AcAg2BS4 (I222)

The starting structure is a calculated one from the Alexandria database (agm004851470).

The geometry is from r2SCAN (our DFT code, 590 eV cutoff) under symmetry constraints. Single-point runs followed with TPSS (VASP). Values from PBEsol (our DFT code) and the machine-learned potential PET-OMat-S follow a separate relaxation.

Computing times, on virtual CPUs of a shared AMD EPYC server
Method | k-points | One run
r2SCAN (our DFT code) | 6×6×6 | 87 s on 1 CPU
r2SCAN (VASP) | 6×6×6 | not given
PBEsol (our DFT code) | 6×6×6 | 76 s on 1 CPU
TPSS (VASP) | 6×6×6 | not given
rMGGAC (VASP) | 6×6×6 | not given
HSE06 (our DFT code) | 4×4×4 | 1.9 min on 2 CPUs
PET-OMat-S | n/a | under 1 s on 1 CPU
One run is the wall time to compute the 8-atom cell from scratch, at fixed geometry with those k-points, plus any analysis of its bands, orbitals and charges, which differs between methods. Semilocal runs correct the energies, forces and stresses of HSE06 (our DFT code) for a coarse k-mesh, and a single run's time leaves them out.

Spin-orbit coupling is left out of the properties listed below, though the crystal holds Ac. The formation energy's elemental references include the S8 molecule.

{"space_group": "I222 (No. 23)", "abc_angstrom": [6.584, 6.594, 7.43], "angles": [90, 90, 90], "sites": [["B", "2d", 0, 0.5, 0], ["S", "8k", 0.1743, 0.3275, 0.1437], ["Ag", "4i", 0, 0, 0.2336], ["Ac", "2b", 0.5, 0, 0]]}

B has 4 S at 1.94 Å.

Band gap (eV): r2SCAN gives 0.99, PBEsol gives 0.49, TPSS gives 0.72
Formation energy (eV/atom): r2SCAN gives −1.044, PBEsol gives −0.913, PET-OMat-S gives −0.865
Volume per atom (Å³): r2SCAN gives 20.16, PBEsol gives 19.34, PET-OMat-S gives 20.30
Bulk modulus (GPa): PBEsol gives 80, PET-OMat-S gives 68
Harmonic-mean electron mass (m_e): r2SCAN gives 0.560, PBEsol gives 0.574, TPSS gives 0.570
Harmonic-mean hole mass (m_e): r2SCAN gives 0.46, PBEsol gives 0.42, TPSS gives 0.46
Shear modulus (GPa): PBEsol gives 29, PET-OMat-S gives 25
Debye temperature from elasticity (K): PBEsol gives 267, PET-OMat-S gives 253

In r2SCAN the gap is direct; the valence edge is mainly S p and Ag d.

At 0 K, r2SCAN finds no imaginary vibration at the zone centre. The hybrid HSE06 in our DFT code relaxes the crystal into a higher symmetry, or very nearly so.